Relaxed structures: TaW3S4Se4

One point defect at a time was put into TaW3S4Se4: S vacancy (site 3 of 4); S-on-W antisite (site 3 of 3). The perfect cell has 36 atoms. Its lattice was held, and the atoms relaxed.

TaW3S4Se4 (P3m1), relaxed in PBE+D3(BJ) (VASP):
{"group": "P3m1", "cell": {"a": 3.253, "c": 24.796}, "sites": [["S", "1a", 0, 0, 0.1898], ["S", "1a", 0, 0, 0.6903], ["S", "1c", "2/3", "1/3", 0.443], ["S", "1c", "2/3", "1/3", 0.8065], ["Se", "1a", 0, 0, 0.0593], ["Se", "1a", 0, 0, 0.56], ["Se", "1c", "2/3", "1/3", 0.309], ["Se", "1c", "2/3", "1/3", 0.9369], ["Ta", "1a", 0, 0, 0.38], ["W", "1a", 0, 0, 0.868], ["W", "1c", "2/3", "1/3", 0.1282], ["W", "1c", "2/3", "1/3", 0.629]]}

A neutral S vacancy (site 3 of 4) in TaW3S4Se4 (P3m1), 36-atom cell, relaxed in PBE+D3(BJ) (VASP):
{"group": "P31m", "cell": {"a": 5.635, "c": 24.796}, "sites": [["S", "1a", 0, 0, 0.5569], ["S", "2b", "1/3", "2/3", 0.1933], ["S", "2b", "1/3", "2/3", 0.5569], ["S", "3c", 0, 0.6666, 0.8102], ["S", "3c", 0, 0.6667, 0.3092], ["Se", "1a", 0, 0, 0.0643], ["Se", "1a", 0, 0, 0.6909], ["Se", "2b", "1/3", "2/3", 0.064], ["Se", "2b", "1/3", "2/3", 0.6909], ["Se", "3c", 0, 0.6668, 0.4396], ["Se", "3c", 0, 0.6669, 0.9407], ["Ta", "3c", 0, 0.6667, 0.6199], ["W", "1a", 0, 0, 0.3707], ["W", "1a", 0, 0, 0.8718], ["W", "2b", "1/3", "2/3", 0.3708], ["W", "2b", "1/3", "2/3", 0.8718], ["W", "3c", 0, 0.6709, 0.1324]]}

A neutral S-on-W antisite (site 3 of 3) in TaW3S4Se4 (P3m1), 36-atom cell, relaxed in PBE+D3(BJ) (VASP):
36
Lattice="4.8796 2.8173 0 0 -5.6345 0 0 0 -24.7957" pbc="T T T"
Se 1.584 -2.797 -23.328
Se 4.838 -2.796 -23.327
Se 3.211 0.023 -23.328
W 1.585 -4.674 -21.619
W 3.21 -1.856 -21.623
W 4.838 0.96 -21.619
S 1.586 -2.796 -20.092
S 4.836 -2.795 -20.093
S 3.212 0.021 -20.092
Se 1.599 -4.682 -17.122
Se 3.226 -1.865 -17.121
Se 4.851 0.952 -17.122
Ta 1.599 -2.802 -15.361
Ta 4.854 -2.805 -15.361
Ta 3.224 0.012 -15.361
S 1.6 -4.682 -13.798
S 3.227 -1.866 -13.798
S 4.852 0.951 -13.798
Se 1.616 -2.814 -10.884
Se 4.87 -2.814 -10.884
Se 3.243 0.004 -10.884
W 1.617 -4.692 -9.173
W 3.243 -1.875 -9.175
W 4.869 0.942 -9.173
S 4.869 -2.814 -7.651
S 1.619 -2.812 -7.65
S 3.243 0 -7.65
S 1.671 -4.565 -4.821
S 3.219 -1.861 -4.775
S 4.787 0.831 -4.821
W 1.629 -2.746 -3.296
S 0.653 -0.38 -3.263
W 3.191 -0.042 -3.296
Se 1.632 -4.588 -1.571
Se 4.787 0.877 -1.571
Se 3.173 -1.834 -1.501
